Relaxed structures: Si5C2Ge3

Shear strain was applied to Si5C2Ge3 between [11-20] and [1-100]. The strain is the decrease of the right angle between them, in hundredths of a radian. Indices refer to the conventional cell of the ordered crystal (R3m). Only the atoms relaxed in the strained cells.

Si5C2Ge3 (R3m), relaxed in PBEsol (VASP):
{"group": "R3m", "cell": {"a": 3.548, "c": 45.015}, "sites": [["C", "3a", 0, 0, 0.3486], ["C", "3a", 0, 0, 0.5526], ["Ge", "3a", 0, 0, 0.1549], ["Ge", "3a", 0, 0, 0.7469], ["Ge", "3a", 0, 0, 0.951], ["Si", "3a", 0, 0, 0.0035], ["Si", "3a", 0, 0, 0.2077], ["Si", "3a", 0, 0, 0.3908], ["Si", "3a", 0, 0, 0.5949], ["Si", "3a", 0, 0, 0.7991]]}

Si5C2Ge3 (R3m), +2.25% shear strain between [11-20] and [1-100], relaxed in r2SCAN (VASP):
10
Lattice="-1.7546 3.0793 0 -3.5789 -0.0403 0 1.7779 -1.013 14.9326" pbc="T T T"
Ge 0.009 0 2.218
Si -1.789 1.013 3.194
C -1.784 1.013 5.1
Si -3.549 2.028 5.646
Ge -3.549 2.026 8.021
Si -0.013 0 8.989
Ge 0.013 -0.001 11.346
Si -1.786 1.012 12.331
C -1.783 1.012 14.232
Si -3.548 2.027 14.787

Si5C2Ge3 (R3m), +2.25% shear strain between [11-20] and [1-100], relaxed in PBEsol (VASP):
10
Lattice="-1.7394 3.0527 0 -3.548 -0.0399 0 1.7625 -1.0043 15.0044" pbc="T T T"
Ge 0.011 -0.001 2.206
Si -1.775 1.003 3.233
C -1.765 1.005 5.137
Si -3.524 2.011 5.652
Ge -3.52 2.008 8.03
Si -0.016 0 9.042
Ge 0.015 0 11.393
Si -1.768 1.004 12.42
C -1.762 1.002 14.319
Si -3.52 2.01 14.842

Si5C2Ge3 (R3m), +4.5% shear strain between [11-20] and [1-100], relaxed in r2SCAN (VASP):
10
Lattice="-1.7197 3.0592 0 -3.5789 -0.0805 0 1.7662 -0.9929 14.9326" pbc="T T T"
Ge 0.02 0 2.217
Si -1.785 0.993 3.195
C -1.78 0.991 5.1
Si -3.519 1.993 5.647
Ge -3.524 1.985 8.021
Si -0.029 -0.001 8.989
Ge 0.027 -0.003 11.346
Si -1.78 0.99 12.33
C -1.777 0.988 14.231
Si -3.516 1.992 14.785

Si5C2Ge3 (R3m), +4.5% shear strain between [11-20] and [1-100], relaxed in PBEsol (VASP):
10
Lattice="-1.7048 3.0327 0 -3.548 -0.0798 0 1.7509 -0.9843 15.0044" pbc="T T T"
Ge 0.022 -0.003 2.206
Si -1.774 0.982 3.234
C -1.758 0.983 5.137
Si -3.501 1.977 5.652
Ge -3.493 1.968 8.031
Si -0.034 0.001 9.043
Ge 0.033 -0.003 11.395
Si -1.761 0.983 12.419
C -1.75 0.98 14.319
Si -3.492 1.974 14.84

Si5C2Ge3 (R3m), +6.75% shear strain between [11-20] and [1-100], relaxed in r2SCAN (VASP):
10
Lattice="-1.6849 3.0391 0 -3.5789 -0.1208 0 1.7546 -0.9728 14.9326" pbc="T T T"
Ge 0.032 -0.001 2.215
Si -1.783 0.971 3.2
C -1.775 0.966 5.102
Si -3.49 1.962 5.646
Ge -3.493 1.943 8.021
Si -0.042 -0.002 8.99
Ge 0.038 -0.003 11.347
Si -1.777 0.97 12.331
C -1.772 0.962 14.23
Si -1.8 -1.08 14.78

Si5C2Ge3 (R3m), +6.75% shear strain between [11-20] and [1-100], relaxed in PBEsol (VASP):
10
Lattice="-1.6703 3.0128 0 -3.548 -0.1197 0 1.7394 -0.9643 15.0044" pbc="T T T"
Ge 0.033 -0.004 2.206
Si -1.772 0.963 3.235
C -1.753 0.962 5.137
Si -3.479 1.945 5.649
Ge -3.469 1.928 8.029
Si -0.054 0.001 9.044
Ge 0.052 -0.005 11.395
Si -1.753 0.961 12.422
C -1.737 0.955 14.32
Si -3.462 1.938 14.839
